VZr2Zn3 (P4/mmm)

VZr2Zn3 was built from HfZr2Zn3 (P4/mmm) by replacing Hf by V.

Method
The DFT code relaxed the cell in r2SCAN, with the DFT code's soft PAW datasets, plane waves to 500 eV, Gaussian smearing of 0.1 eV. A copy was also relaxed with the hybrid HSE06 and PBEsol.

Computing times, on virtual CPUs of a shared AMD EPYC server
Method | k-points | One run
r2SCAN | 12×12×4 | 90 s on 1 CPU
PBEsol | 12×12×4 | 49 s on 1 CPU
r2SCAN (second run) | 12×12×4 | 70 s on 2 CPUs
HSE06 | 10×10×3 | 74 s on 6 CPUs
HISS | 10×10×3 | 73 s on 6 CPUs
PBEsol+DMFT (w2dynamics) | 12×12×4 | not given
One run is the wall time to compute the 6-atom cell from scratch, at fixed geometry with those k-points, plus any analysis of its bands, orbitals and charges, which differs between methods. DMFT's k-points and times are for primitive cells, which can have fewer atoms, and one run covers its bands and all the iterations of its loop.

A machine-learned potential finds that this structure, once disturbed, distorts and gains at least 10 meV per atom. r2SCAN tends to overstate a metal's moments. HSE06 tends to make a metal's bands too wide and its moments too large, so a GGA is often nearer to measurement. The density of states is a broadened average over interpolated bands, and can be 20% or more from the value at the Fermi level itself. Bulk VZr2Zn3 was computed with parallel spins. At its relaxed geometry under PBEsol, the lower of two antiparallel starts ends within 15 meV per magnetic atom, so the true order is left open. That test may not hold for r2SCAN, which finds much larger moments.

Properties
Property | Method and value
Formation energy (eV/atom) | r2SCAN gives −0.187, HSE06 gives −0.214, PBEsol gives −0.125
Spin moment per atom (μB) | r2SCAN gives 0.23, HSE06 gives 0.22, PBEsol gives 0.17
Volume per atom (Å³) | r2SCAN gives 17.02, HSE06 gives 17.29, PBEsol gives 16.36
Bulk modulus (GPa) | PBEsol gives 124
Density of states at E_F (states/eV per atom) | r2SCAN gives 0.40, HSE06 gives 0.27, PBEsol gives 0.52

It has no band gap in r2SCAN, and the states at the Fermi level are mainly Zr d and V d. It has none in HSE06 or HISS either. Dynamical mean-field theory (PBEsol+DMFT in w2dynamics; U = 4.9 eV and J = 0.64 eV on V d) describes the paramagnet at 600 K. Such results depend on U and J. The paramagnet is a metal whose quasiparticles are damped, so its mass enhancement is rough. It has a mass enhancement of 2.9 and unscreened d moments of up to 1.9 μB.

Stability
At 0 K, r2SCAN finds no imaginary vibration at the zone centre, though HSE06 finds it unstable against strain.

Structure
The crystal is tetragonal, P4/mmm (No. 123), with a = 3.271 Å, c = 9.543 Å. Its sites are Zn 1d (1/2, 1/2, 1/2), 2h (1/2, 1/2, 0.139); Zr 2g (0, 0, 0.323); V 1a (0, 0, 0).